Relaxed structures: WO3

In WO3, every O atom was replaced by S or Se. Each began in the structure of WO3, and the atoms and the lattice relaxed within its symmetry.

WS3 (P21/c), relaxed in PBE (VASP):
{"group": "P2_1/c", "cell": {"a": 7.772, "b": 8.227, "c": 8.294, "beta": 121.52}, "sites": [["S", "4e", 0.0002, 0, 0.6424], ["S", "4e", 0.0049, 0.6414, 0.5024], ["S", "4e", 0.4257, 0.7498, 0.9586], ["W", "4e", 0.1062, 0.75, 0.802]]}

WSe3 (P21/c), relaxed in PBE (VASP):
{"group": "P2_1/c", "cell": {"a": 8.128, "b": 8.797, "c": 8.805, "beta": 121.44}, "sites": [["Se", "4e", 0.0061, 0.0007, 0.6525], ["Se", "4e", 0.0086, 0.1495, 0.0043], ["Se", "4e", 0.4275, 0.7451, 0.9566], ["W", "4e", 0.1033, 0.7492, 0.7998]]}
